Relaxed structures: SrRh6SbAs3

One point defect at a time was put into SrRh6SbAs3: Rh vacancy (11-fold site); Rh vacancy (4-fold site); As-on-Rh antisite (4-fold site). The perfect cell has 33 atoms. Its lattice was held, and the atoms relaxed.

SrRh6SbAs3 (P-6m2), relaxed in r2SCAN:
{"group": "P-6m2", "cell": {"a": 7.36, "c": 3.881}, "sites": [["As", "3k", 0.1909, 0.3818, 0.5], ["Rh", "3j", 0.0795, 0.5398, 0], ["Rh", "3k", 0.3926, 0.1963, 0.5], ["Sb", "1e", "2/3", "1/3", 0], ["Sr", "1a", 0, 0, 0]]}

SrRh6SbAs3 (P-6m2), relaxed in PBEsol:
{"group": "P-6m2", "cell": {"a": 7.304, "c": 3.866}, "sites": [["As", "3k", 0.1916, 0.3831, 0.5], ["Rh", "3j", 0.0796, 0.5398, 0], ["Rh", "3k", 0.3926, 0.1963, 0.5], ["Sb", "1e", "2/3", "1/3", 0], ["Sr", "1a", 0, 0, 0]]}

A neutral Rh vacancy (11-fold site) in SrRh6SbAs3 (P-6m2), 33-atom cell, relaxed in r2SCAN:
32
Lattice="3.6802 6.3744 -3.8814 3.6802 -6.3744 -3.8814 -7.3605 0 -3.8814" pbc="T T T"
Rh 1.239 -3.344 -7.757
Sb -3.458 -2.253 -7.763
Rh -3.646 0.462 -7.784
Rh -2.292 2.958 -7.788
Sr -0.004 -0.027 -7.748
Rh 3.653 0.506 -7.738
Rh 3.649 -3.893 -5.863
Rh -5.138 -1.28 -5.889
Rh 5.194 -1.254 -5.879
As -1.59 -5.159 -5.81
As 1.531 -5.148 -5.819
Rh -3.678 -3.871 -5.765
As 0.031 -2.404 -5.795
Rh 2.22 -1.285 -5.755
Rh -2.165 -1.214 -5.782
As -5.263 1.175 -5.849
As -2.136 1.248 -5.825
As 2.12 1.196 -5.807
As 5.264 1.21 -5.822
Rh 0.007 2.5 -5.846
As 3.705 3.94 -5.837
As -3.688 3.957 -5.835
Rh -1.523 5.129 -5.822
Rh 1.519 5.119 -5.798
Rh -1.362 -3.41 -3.936
Rh 1.457 -3.448 -3.86
Sb -3.677 -2.081 -3.87
Sr -7.339 0.017 -3.896
Sr -0.021 0.012 -3.881
Rh -3.845 0.599 -3.887
Sb -0.036 4.225 -3.892
Rh 2.273 2.884 -3.826

A neutral Rh vacancy (11-fold site) in SrRh6SbAs3 (P-6m2), 33-atom cell, relaxed in PBEsol:
32
Lattice="3.6518 6.3252 -3.8661 3.6518 -6.3252 -3.8661 -7.3037 0 -3.8661" pbc="T T T"
Rh -2.274 2.931 -7.751
Rh 1.237 -3.322 -7.727
Sb -3.407 -2.25 -7.732
Sr -0.003 -0.02 -7.716
Rh -3.615 0.456 -7.749
Rh 3.628 0.504 -7.713
Rh -5.095 -1.272 -5.874
Rh 5.15 -1.238 -5.862
As -1.575 -5.109 -5.792
As 1.507 -5.103 -5.803
Rh 3.619 -3.865 -5.847
As 0.026 -2.393 -5.775
Rh -2.147 -1.202 -5.752
As -5.218 1.174 -5.823
As -2.131 1.246 -5.796
As 2.112 1.191 -5.785
As 5.212 1.208 -5.799
Rh 0.006 2.481 -5.821
As -3.667 3.918 -5.806
As 3.676 3.9 -5.813
Rh -1.516 5.092 -5.799
Rh 1.506 5.08 -5.778
Rh -3.656 -3.841 -5.736
Rh 2.206 -1.277 -5.725
Rh -1.354 -3.388 -3.909
Sb -3.653 -2.063 -3.853
Sr -0.016 0.009 -3.866
Rh -3.808 0.59 -3.871
Sb -0.04 4.195 -3.879
Rh 1.449 -3.422 -3.849
Rh 2.257 2.866 -3.824
Sr 0.016 0.013 -0.017

A neutral Rh vacancy (4-fold site) in SrRh6SbAs3 (P-6m2), 33-atom cell, relaxed in r2SCAN:
32
Lattice="3.6802 6.3744 -3.8814 3.6802 -6.3744 -3.8814 -7.3605 0 -3.8814" pbc="T T T"
Rh -1.402 -3.404 -7.781
Sr -0.003 0.002 -7.763
Rh 3.665 0.487 -7.789
Rh -2.306 2.932 -7.756
Rh 1.411 -3.418 -7.736
Sb -3.752 -2.071 -7.675
Rh 2.247 2.916 -7.744
As 5.285 1.212 -5.855
Rh 1.493 5.117 -5.865
As -1.563 -5.164 -5.833
As 1.587 -5.166 -5.822
Rh -3.673 -3.887 -5.84
Rh 3.675 -3.852 -5.779
As 0.011 -2.439 -5.812
Rh 5.174 -1.25 -5.798
Rh -2.15 -1.25 -5.804
Rh 2.173 -1.246 -5.804
As -2.088 1.192 -5.789
As 2.107 1.221 -5.832
As -5.214 1.283 -5.805
Rh -0.011 2.519 -5.846
As -3.684 3.939 -5.812
As 3.642 3.874 -5.839
Rh -1.515 5.115 -5.84
Sb -3.762 -2.09 -3.969
Rh 1.389 -3.463 -3.9
Sr -7.284 -0.074 -3.928
Rh -3.667 0.529 -3.863
Rh 3.668 0.531 -3.888
Rh 2.272 2.938 -3.881
Sb 0.006 4.246 -3.881
Sr 0.102 -0.029 -3.835

A neutral Rh vacancy (4-fold site) in SrRh6SbAs3 (P-6m2), 33-atom cell, relaxed in PBEsol:
32
Lattice="3.6518 6.3252 -3.8661 3.6518 -6.3252 -3.8661 -7.3037 0 -3.8661" pbc="T T T"
Rh 3.635 0.482 -7.751
Rh -1.396 -3.381 -7.737
Rh 1.4 -3.389 -7.713
Sr -0.002 0.001 -7.732
Rh -2.286 2.905 -7.72
Rh 2.23 2.9 -7.727
Sb -3.737 -2.054 -7.635
As -1.545 -5.116 -5.808
As 1.57 -5.123 -5.799
Rh -3.651 -3.86 -5.813
Rh 3.654 -3.824 -5.752
As 0.007 -2.429 -5.79
Rh 5.13 -1.25 -5.766
Rh -2.135 -1.233 -5.785
Rh 2.157 -1.239 -5.785
As -2.077 1.198 -5.772
As 2.099 1.219 -5.813
As 5.228 1.199 -5.827
As -5.163 1.253 -5.782
Rh -0.004 2.508 -5.832
As 3.637 3.845 -5.817
As -3.658 3.898 -5.785
Rh -1.501 5.077 -5.813
Rh 1.487 5.073 -5.847
Sb -3.742 -2.062 -3.963
Rh 1.374 -3.444 -3.886
Sr -7.239 -0.071 -3.905
Rh 3.644 0.527 -3.879
Rh 2.26 2.912 -3.866
Sb 0.012 4.21 -3.866
Sr 0.094 -0.02 -3.827
Rh -3.633 0.532 -3.846

A neutral As-on-Rh antisite (4-fold site) in SrRh6SbAs3 (P-6m2), 33-atom cell, relaxed in r2SCAN:
33
Lattice="3.6802 6.3744 -3.8814 3.6802 -6.3744 -3.8814 -7.3605 0 -3.8814" pbc="T T T"
Rh 1.406 -3.425 -7.773
Sb -3.624 -2.135 -7.816
Sb 3.675 -2.122 -7.763
Sr -0.016 0.009 -7.763
Rh 3.669 0.495 -7.753
Rh -1.385 -3.431 -7.719
Rh -2.26 2.936 -7.707
Sb 0.037 4.206 -7.709
As -1.558 -5.169 -5.83
As 1.561 -5.151 -5.822
Rh -3.664 -3.858 -5.833
Rh 3.649 -3.873 -5.836
As 0.017 -2.441 -5.814
Rh -2.171 -1.272 -5.811
Rh 2.155 -1.268 -5.837
As -5.278 -1.202 -5.822
Rh 5.235 -1.237 -5.847
As -2.108 1.191 -5.809
As 2.106 1.167 -5.825
As 5.275 1.23 -5.835
As -5.239 1.418 -5.811
Rh 0.008 2.46 -5.797
As 3.513 3.828 -5.833
As -3.638 3.967 -5.82
Rh -1.505 5.142 -5.808
Rh 1.499 5.15 -5.808
Rh -1.402 -3.459 -3.925
Rh 1.43 -3.442 -3.895
Sr -7.353 0.005 -3.887
Sr -0.001 -0.01 -3.875
Rh -3.664 0.483 -3.868
Rh 3.688 0.49 -3.937
Rh 2.263 2.943 -3.881

A neutral As-on-Rh antisite (4-fold site) in SrRh6SbAs3 (P-6m2), 33-atom cell, relaxed in PBEsol:
33
Lattice="3.6518 6.3252 -3.8661 3.6518 -6.3252 -3.8661 -7.3037 0 -3.8661" pbc="T T T"
Rh -1.37 -3.399 -7.691
Sb 3.645 -2.105 -7.732
Sr -0.018 0.011 -7.732
Rh 3.649 0.495 -7.72
Rh -2.245 2.917 -7.696
Sb 0.04 4.174 -7.67
As -1.544 -5.123 -5.806
As 1.538 -5.105 -5.799
Rh -3.64 -3.818 -5.81
Rh 3.624 -3.849 -5.819
As 0.013 -2.426 -5.793
Rh -2.165 -1.264 -5.788
Rh 2.139 -1.255 -5.814
As -5.218 -1.204 -5.799
Rh 5.192 -1.225 -5.829
As -2.102 1.186 -5.788
As 2.094 1.166 -5.799
As 5.226 1.227 -5.811
As -5.182 1.398 -5.79
Rh 0.005 2.441 -5.769
As 3.502 3.789 -5.809
As -3.615 3.929 -5.799
Rh -1.496 5.1 -5.785
Rh 1.493 5.111 -5.779
Rh -1.393 -3.44 -3.907
Rh 1.414 -3.406 -3.877
Sb 3.709 -2.122 -3.929
Sr -7.291 0.008 -3.873
Sr -0.001 -0.015 -3.859
Rh -3.647 0.479 -3.856
Rh 3.655 0.486 -3.902
Rh -2.256 2.918 -3.879
Rh 2.248 2.919 -3.866
